Relaxed structures from a DFT study of Ge on W's site in WO3 (P21/c)

They can include metastable forms and reference structures, such as a clean host or a free molecule. Learned potentials proposed many of the starting structures, and made any amorphous part.

A periodic cell (GeO48W15), relaxed in DD-RSH-CAM:
64
Lattice="0 -10.3897 0 10.5708 0 0.0118 5.0934 -5.1948 7.7434" pbc="T T T"
O 3.922 -1.479 0.018
O 9.244 -6.673 0.069
O 1.953 -8.314 0.753
O 10.385 -10.264 1.643
W 6.524 -9.22 1.643
W 1.255 -4.036 1.643
W 6.626 -3.819 1.632
O 2.473 -5.336 1.729
O 5.101 -5.068 1.737
O 7.785 -10.484 1.758
O 5.101 -10.308 1.79
O 7.73 -5.237 1.788
O 10.378 -5.11 1.808
O 2.702 -7.895 1.911
O 2.449 -10.555 1.977
O 7.969 -2.634 2.039
O 5.32 -2.503 1.997
Ge 11.735 -9.24 2.079
O 7.904 -7.876 2.063
O 5.356 -7.698 2.071
W 4.048 -6.468 2.121
O 2.671 -2.771 2.08
O 10.636 -2.5 2.081
W 3.795 -11.742 2.22
W 9.321 -11.678 2.15
W 9.181 -6.617 2.233
O 10.547 -7.742 2.272
O 6.492 -9.317 3.828
O 3.879 -6.317 3.844
O 6.422 -4.071 3.767
O 11.784 -4.125 3.839
O 3.927 -11.618 3.945
O 9.239 -11.437 3.857
O 11.747 -9.342 3.866
O 9.046 -6.262 3.934
W 6.49 -3.811 5.442
W 6.448 -9.031 5.525
W 11.746 -3.83 5.534
O 10.298 -13.123 5.603
O 7.702 -12.912 5.575
W 11.736 -8.971 5.597
O 4.993 -7.942 5.601
O 10.282 -7.917 5.647
O 12.97 -7.711 5.604
O 12.991 -12.938 5.672
O 7.662 -7.715 5.654
O 5.07 -13.171 5.837
O 7.868 -10.339 5.917
O 13.139 -5.159 5.925
W 9.148 -11.604 6.034
O 5.257 -10.539 5.953
O 10.556 -10.511 5.98
O 13.156 -10.329 5.954
W 14.443 -6.404 6.036
O 5.28 -5.295 5.994
O 10.493 -5.32 5.953
O 7.791 -5.083 6.032
W 14.397 -11.616 6.105
W 9.071 -6.398 6.066
O 11.718 -8.862 7.638
O 11.646 -14.139 7.677
O 9.1 -11.89 7.733
O 6.358 -8.938 7.681
O 14.356 -6.724 7.724

A periodic cell (GeO48W15, charge -1, net moment 1 μB), relaxed in DD-RSH-CAM:
64
Lattice="0 -10.3897 0 10.5708 0 0.0118 5.0934 -5.1948 7.7434" pbc="T T T"
O 1.363 -8.957 0.048
O 4.017 -6.675 0.018
O 9.17 -6.648 0.023
O 3.913 -1.494 0.007
O 9.305 -1.48 0.023
W 6.541 -9.181 1.649
W 1.261 -3.987 1.645
O 5.161 -10.309 1.738
O 10.459 -5.14 1.736
W 6.568 -3.895 1.673
O 2.548 -10.428 1.847
O 7.831 -10.426 1.769
O 2.554 -5.242 1.758
O 5.178 -5.105 1.822
O 10.466 -10.326 1.887
Ge 1.276 -9.109 1.922
O 7.842 -5.228 1.861
O 10.601 -7.737 2.007
O 7.923 -2.614 2.04
O 5.283 -2.494 2.003
O 7.927 -7.855 2.114
O 2.659 -7.847 2.091
O 5.343 -7.706 2.095
O 2.623 -2.669 2.118
O 10.597 -2.559 2.109
W 3.818 -11.709 2.188
W 9.297 -11.676 2.195
W 3.92 -6.58 2.196
W 9.204 -6.597 2.188
O 6.479 -9.33 3.841
O 11.773 -9.224 3.837
O 3.933 -11.524 3.913
O 9.158 -11.501 3.915
O 3.876 -6.301 3.909
O 9.24 -6.33 3.905
O 11.767 -4.151 3.85
O 6.466 -4.012 3.865
W 6.456 -9.001 5.533
W 11.747 -3.81 5.54
O 10.271 -13.154 5.635
O 12.958 -12.888 5.607
W 11.753 -8.991 5.565
O 4.968 -7.967 5.628
O 7.647 -7.674 5.602
W 6.484 -3.802 5.565
O 7.672 -12.865 5.677
O 10.254 -7.967 5.691
O 12.937 -7.675 5.677
O 4.999 -13.163 5.799
O 10.58 -10.54 5.933
O 13.168 -10.294 5.889
O 5.292 -5.343 5.945
O 7.875 -5.093 5.94
O 5.278 -10.543 5.99
O 7.89 -10.288 5.96
O 10.557 -5.347 6.001
O 13.169 -5.106 5.967
W 9.135 -11.593 6.058
W 14.41 -11.603 6.065
W 9.13 -6.417 6.056
W 14.431 -6.395 6.065
O 11.69 -14.073 7.687
O 6.405 -8.876 7.683
O 11.705 -8.948 7.684

A periodic cell (GeO48W15, charge -2), relaxed in DD-RSH-CAM:
64
Lattice="0 -10.3897 0 10.5708 0 0.0118 5.0934 -5.1948 7.7434" pbc="T T T"
O 9.196 -6.656 0.025
O 4.04 -6.649 0.024
O 6.584 -3.764 0.044
O 3.933 -1.502 0.017
O 9.294 -1.489 0.027
O 5.146 -10.281 1.739
W 6.549 -9.176 1.654
Ge 1.279 -9.128 1.658
O 10.435 -5.108 1.745
W 1.268 -3.98 1.651
O 2.518 -10.466 1.812
O 7.816 -10.434 1.768
O 10.45 -10.301 1.825
O 2.521 -5.275 1.756
W 6.555 -3.92 1.772
O 7.826 -5.241 1.908
O 5.138 -5.099 1.894
O 2.664 -7.888 1.99
O 10.623 -7.724 2.004
O 7.944 -7.861 2.104
O 5.35 -7.694 2.102
O 2.66 -2.705 2.119
O 7.969 -2.61 2.084
O 5.303 -2.463 2.074
O 10.643 -2.525 2.109
W 3.821 -11.7 2.186
W 9.303 -11.685 2.19
W 3.903 -6.607 2.185
W 9.236 -6.608 2.19
O 6.487 -9.324 3.837
O 11.79 -9.222 3.828
O 11.768 -4.143 3.848
O 3.884 -11.459 3.905
O 9.195 -11.468 3.912
O 3.806 -6.37 3.901
O 9.273 -6.356 3.907
O 6.498 -4.011 3.972
W 6.463 -8.999 5.533
W 11.74 -9.009 5.529
W 11.745 -3.81 5.543
O 10.258 -13.165 5.641
O 12.925 -12.867 5.62
O 4.973 -7.976 5.633
O 7.652 -7.677 5.608
W 6.452 -14.152 5.726
O 4.928 -13.127 5.684
O 7.676 -12.821 5.702
O 10.253 -7.987 5.692
O 12.928 -7.684 5.714
O 10.596 -10.552 5.937
O 13.167 -10.287 5.924
O 5.267 -5.376 5.917
O 7.93 -5.113 5.904
O 5.289 -10.538 5.991
O 7.907 -10.268 5.961
O 10.594 -5.358 6.005
O 13.175 -5.092 5.964
W 9.133 -11.597 6.056
W 14.413 -11.595 6.062
W 9.138 -6.405 6.059
W 14.41 -6.413 6.063
O 6.418 -14.149 7.628
O 11.692 -14.065 7.691
O 6.412 -8.877 7.688

A periodic cell (GeO48W15, charge -3, net moment 1 μB), relaxed in DD-RSH-CAM:
64
Lattice="0 -10.3897 0 10.5708 0 0.0118 5.0934 -5.1948 7.7434" pbc="T T T"
O 4.081 -6.631 0.032
O 9.173 -6.634 0.034
O 3.928 -1.497 0.027
O 9.314 -1.488 0.039
O 6.561 -3.78 0.061
O 7.813 -10.436 1.75
O 5.14 -10.283 1.741
W 6.543 -9.171 1.66
Ge 1.278 -9.097 1.653
O 2.517 -5.271 1.74
O 10.427 -5.103 1.745
W 1.266 -3.976 1.658
O 2.513 -10.456 1.818
O 10.455 -10.297 1.842
W 6.555 -3.896 1.783
O 2.664 -7.875 1.949
O 7.815 -5.247 1.92
O 5.128 -5.096 1.928
O 10.619 -7.721 1.974
O 7.942 -7.867 2.096
O 5.352 -7.697 2.117
O 2.647 -2.698 2.109
O 7.957 -2.61 2.065
O 5.29 -2.461 2.071
O 10.626 -2.529 2.124
W 3.807 -11.687 2.18
W 9.304 -11.668 2.183
W 3.91 -6.59 2.178
W 9.222 -6.597 2.177
O 6.495 -9.337 3.826
O 11.795 -9.192 3.792
O 11.778 -4.153 3.836
O 3.871 -11.464 3.895
O 9.157 -11.472 3.897
O 3.771 -6.385 3.89
O 9.27 -6.362 3.89
O 6.503 -3.972 3.966
W 6.468 -9.091 5.537
W 11.734 -9.095 5.505
W 11.75 -3.899 5.546
O 10.329 -13.094 5.643
O 12.965 -12.893 5.637
O 5.038 -7.904 5.64
O 7.688 -7.701 5.623
O 5.004 -13.048 5.718
O 10.326 -7.906 5.708
O 12.955 -7.704 5.748
W 6.44 -3.884 5.731
O 7.716 -12.852 5.751
O 10.547 -10.492 5.868
O 13.147 -10.281 5.895
O 5.201 -5.321 5.872
O 7.906 -5.125 5.888
O 5.235 -10.477 5.959
O 7.886 -10.276 5.962
O 10.533 -5.3 5.973
O 13.152 -5.104 5.968
W 9.101 -11.69 6.051
W 14.38 -11.674 6.055
W 9.104 -6.487 6.055
W 14.379 -6.506 6.061
O 6.404 -14.185 7.642
O 11.676 -14.063 7.701
O 6.399 -8.869 7.699

A periodic cell (GeO48W15, charge +3, net moment 1 μB), relaxed in HSE06:
64
Lattice="0 -10.3897 0 10.5708 0 0.0118 5.0934 -5.1948 7.7434" pbc="T T T"
O 9.441 -6.778 0.087
O 4.146 -1.578 0.053
O 9.216 -1.448 0.063
O 1.429 -10.795 0.904
O 11.028 -9.884 1.186
O 7.746 -5.337 1.524
O 2.452 -10.44 1.59
O 5.033 -5.008 1.592
W 6.527 -4.046 1.625
O 7.824 -10.423 1.739
W 6.399 -8.995 1.658
W 1.096 -3.775 1.661
O 5.063 -10.248 1.769
O 2.403 -5.261 1.777
O 10.298 -4.933 1.803
O 5.356 -7.554 1.992
O 2.746 -2.67 2.004
O 10.685 -2.23 2.022
O 2.757 -7.961 2.079
O 7.991 -7.875 2.086
W 3.752 -6.401 2.13
W 4.077 -11.863 2.206
W 8.974 -11.751 2.17
W 9.149 -6.519 2.231
O 7.996 -2.804 2.26
O 5.501 -2.513 2.326
Ge 11.857 -8.752 2.441
O 10.674 -7.515 2.379
O 6.581 -4.45 3.707
O 9.207 -11.314 3.837
O 6.455 -9.21 3.786
O 3.861 -6.181 3.844
O 11.778 -3.977 3.792
O 3.841 -11.47 3.883
O 11.778 -9.583 3.936
O 8.967 -6.135 3.912
O 7.683 -12.904 5.411
W 6.643 -3.972 5.37
W 6.396 -8.93 5.504
W 11.699 -3.734 5.516
O 10.274 -13.028 5.587
O 4.917 -7.884 5.596
O 10.289 -7.912 5.562
O 12.939 -7.688 5.573
O 5.13 -13.197 5.717
O 13.005 -12.857 5.686
W 11.914 -9.133 5.739
O 7.629 -7.616 5.668
O 5.242 -10.501 5.925
O 7.794 -10.264 5.913
O 10.507 -5.259 5.904
O 13.105 -5.085 5.941
W 9.056 -11.535 6.038
O 5.257 -5.266 6.013
W 4.014 -11.799 6.096
O 10.496 -10.448 6.128
O 13.176 -10.311 6.12
W 9.249 -6.547 6.062
W 14.387 -6.328 6.079
O 7.828 -5.047 6.17
O 11.623 -14.036 7.681
O 8.903 -11.916 7.728
O 6.307 -8.821 7.681
O 11.681 -8.678 7.7

A periodic cell (GeO48W15, charge +3, net moment 1 μB), relaxed in DD-RSH-CAM:
64
Lattice="0 -10.3897 0 10.5708 0 0.0118 5.0934 -5.1948 7.7434" pbc="T T T"
O 4.132 -1.525 0.047
O 9.428 -6.726 0.055
O 9.186 -1.379 0.051
O 1.42 -10.825 0.987
O 10.981 -9.989 1.326
O 2.457 -10.382 1.578
O 7.805 -5.277 1.565
O 5.095 -5.071 1.609
W 6.532 -4.052 1.636
W 6.406 -9.014 1.652
W 1.105 -3.795 1.655
O 7.869 -10.374 1.804
O 5.108 -10.289 1.789
O 2.461 -5.225 1.842
O 10.359 -4.984 1.824
O 5.313 -7.613 1.926
O 10.639 -2.291 1.948
O 7.945 -7.823 2.048
O 2.709 -2.622 1.972
O 2.709 -7.925 2.089
W 3.759 -6.417 2.136
W 8.981 -11.743 2.166
W 9.143 -6.525 2.22
O 7.943 -2.737 2.227
W 4.07 -1.479 2.19
O 10.625 -7.572 2.278
O 5.443 -2.559 2.29
Ge 11.835 -8.75 2.444
O 6.573 -4.399 3.705
O 9.25 -11.383 3.829
O 6.431 -9.143 3.793
O 3.914 -6.237 3.834
O 11.745 -3.913 3.799
O 3.833 -11.495 3.856
O 8.999 -6.192 3.897
O 11.76 -9.507 3.963
O 7.734 -12.958 5.44
W 6.642 -3.962 5.367
W 6.416 -8.924 5.505
W 11.711 -3.725 5.515
O 10.34 -7.858 5.612
O 13 -7.741 5.624
O 5.177 -13.137 5.723
O 10.326 -12.988 5.66
O 13.047 -12.908 5.698
O 4.986 -7.823 5.665
O 7.686 -7.673 5.688
O 7.751 -10.322 5.838
W 11.92 -9.122 5.757
O 5.183 -10.45 5.886
O 10.461 -5.215 5.888
O 13.068 -5.139 5.857
W 9.06 -11.528 6.041
O 5.211 -5.197 6.013
W 4.015 -11.78 6.079
O 10.441 -10.403 6.114
O 13.117 -10.362 6.088
W 9.255 -6.527 6.065
W 14.394 -6.311 6.078
O 7.777 -5.106 6.12
O 11.655 -14.109 7.688
O 8.87 -11.863 7.723
O 6.341 -8.902 7.689
O 11.679 -8.721 7.711
